Relaxed structures: Au2BiGaO4

In Au2BiGaO4, every Ga atom was replaced by Al, Sc or In. Each began in the structure of Au2BiGaO4, and the atoms and the lattice relaxed within its symmetry.

Au2BiAlO4 (P-3m1), unstable to distortion according to a learned potential, relaxed in PBEsol (VASP):
{"group": "P-3m1", "cell": {"a": 3.127, "c": 12.946}, "sites": [["Al", "1b", 0, 0, 0.5], ["Au", "2d", "1/3", "2/3", 0.2717], ["Bi", "1a", 0, 0, 0], ["O", "2d", "1/3", "2/3", 0.1166], ["O", "2d", "1/3", "2/3", 0.432]]}

Au2BiScO4 (P-3m1), unstable to distortion according to a learned potential, relaxed in PBEsol (VASP):
{"group": "P-3m1", "cell": {"a": 3.41, "c": 12.422}, "sites": [["Au", "2d", "1/3", "2/3", 0.2653], ["Bi", "1a", 0, 0, 0], ["O", "2d", "1/3", "2/3", 0.1029], ["O", "2d", "1/3", "2/3", 0.4271], ["Sc", "1b", 0, 0, 0.5]]}

Au2BiInO4 (P-3m1), unstable to distortion according to a learned potential, relaxed in PBEsol (VASP):
{"group": "P-3m1", "cell": {"a": 3.478, "c": 12.447}, "sites": [["Au", "2d", "1/3", "2/3", 0.26], ["Bi", "1a", 0, 0, 0], ["In", "1b", 0, 0, 0.5], ["O", "2d", "1/3", "2/3", 0.0985], ["O", "2d", "1/3", "2/3", 0.4225]]}

Au2BiScO4 (P-3m1), held on the lattice of Au2BiGaO4, relaxed in r2SCAN (VASP):
{"group": "P-3m1", "cell": {"a": 3.262, "c": 12.804}, "sites": [["Au", "2d", "1/3", "2/3", 0.2652], ["Bi", "1a", 0, 0, 0], ["O", "2d", "1/3", "2/3", 0.1071], ["O", "2d", "1/3", "2/3", 0.4238], ["Sc", "1b", 0, 0, 0.5]]}

Au2BiScO4 (P-3m1), held on the lattice of Au2BiGaO4, relaxed in PBEsol (VASP):
{"group": "P-3m1", "cell": {"a": 3.225, "c": 12.833}, "sites": [["Au", "2d", "1/3", "2/3", 0.2661], ["Bi", "1a", 0, 0, 0], ["O", "2d", "1/3", "2/3", 0.1098], ["O", "2d", "1/3", "2/3", 0.4236], ["Sc", "1b", 0, 0, 0.5]]}
